Monoclinic ScTaPbGe3 from first principles

ScTaPbGe3 was derived from ScTaGe4 (F222; itself made from TiSi2 by substitution) by replacing 25% of the Ge by Pb in an ordered pattern.

How was it computed?
VASP relaxed the cell in PBE, with PBE PAW potentials (Sc_sv, Ge_d, Ta_pv, Pb_d), a 500 eV cutoff, Gaussian smearing of 0.1 eV. A copy was also relaxed with the machine-learned potential PET-OMAD-S.

Computing times, on virtual CPUs of a shared server
Method | k-points | One run
PBE (VASP) | 9×9×9 | 2.8 min on 6 CPUs
r2SCAN (VASP) | 9×9×9 | 5.6 min on 4 CPUs
PET-OMAD-S | n/a | under 1 s on 1 CPU
One run is the wall time to compute the 6-atom cell from scratch, at fixed geometry with those k-points, plus any analysis of its bands, orbitals and charges, which differs between methods.

The density of states is a broadened average over interpolated bands, and can be 20% or more from the value at the Fermi level itself.

Where are the atoms?
The crystal is monoclinic (C2). Its primitive cell in extended XYZ format, in Å:
6
Lattice="0.0423 4.5733 4.6722 2.7424 0 4.6966 2.7001 4.5733 0.0244" pbc="T T T"
Sc 2.742 4.555 4.697
Pb 2.742 7.638 4.697
Ge 2.742 1.527 4.697
Ge 1.371 0.74 2.348
Ge 1.371 3.912 2.348
Ta 4.114 6.78 7.045

What does the calculation predict?
Property | PBE | PET-OMAD-S
Formation energy (eV/atom) | −0.101 | −0.170
Volume per atom (Å³) | 19.23 | 18.43
Density of states within 0.4 eV of E_F (states/eV per atom) | 0.42 | n/a

It has no band gap in PBE, and the states at the Fermi level are mainly Ta d, Sc d and Ge p.

What is known of its stability?
At 0 K, PET-OMAD-S finds a vibration that is very soft or unstable.